HfAuAg (P4/nmm)

The starting structure is a calculated one from the Alexandria database (agm003599494).

We optimised the atoms and lattice with plane-wave r2SCAN in our DFT code, keeping the symmetry. For comparison we relaxed it with PBEsol (our DFT code) and the machine-learned potential PET-OMAD-S.

Computing times, on virtual CPUs of a shared AMD EPYC server
Method | k-points | One run
r2SCAN (our DFT code) | 10×10×4 | 41 s on 1 CPU
r2SCAN (VASP) | 10×10×4 | not given
PBEsol (our DFT code) | 10×10×4 | 28 s on 1 CPU
TM (VASP) | 10×10×4 | not given
r2SCAN (our DFT code, second run) | 10×10×4 | 65 s on 1 CPU
HSE06 (our DFT code) | 10×10×4 | 53 s on 8 CPUs
HISS+SOC (our DFT code) | 10×10×4 | 3.9 min on 16 CPUs
PET-OMAD-S | n/a | under 1 s on 1 CPU
One run is the wall time to compute the 6-atom cell from scratch, at fixed geometry with those k-points, plus any analysis of its bands, orbitals and charges, which differs between methods.

The density of states is a broadened average over interpolated bands, and can be 20% or more from the value at the Fermi level itself.

Property | r2SCAN | PBEsol | PET-OMAD-S
Formation energy (eV/atom) | −0.336 | −0.332 | −0.331
Volume per atom (Å³) | 18.68 | 18.17 | 18.20
Bulk modulus (GPa) | n/a | 142 | 132
Density of states at E_F (states/eV per atom) | 0.45 | 0.46 | n/a
Shear modulus (GPa) | n/a | 54 | 48
Debye temperature from elasticity (K) | n/a | 244 | 230
Highest phonon at Γ (cm⁻¹) | n/a | 163 | 156

It has no band gap in r2SCAN. It has none in HSE06 or HISS+SOC either.

At 0 K, PBEsol finds no imaginary vibration at the zone centre.

The crystal is tetragonal (P4/nmm). Its primitive cell in extended XYZ format, in Å:
6
Lattice="3.4525 0 0 0 3.4525 0 0 0 9.4034" pbc="T T T"
Ag 1.726 0 3.993
Ag 0 1.726 5.41
Hf 1.726 0 0.943
Hf 0 1.726 8.46
Au 1.726 0 6.986
Au 0 1.726 2.418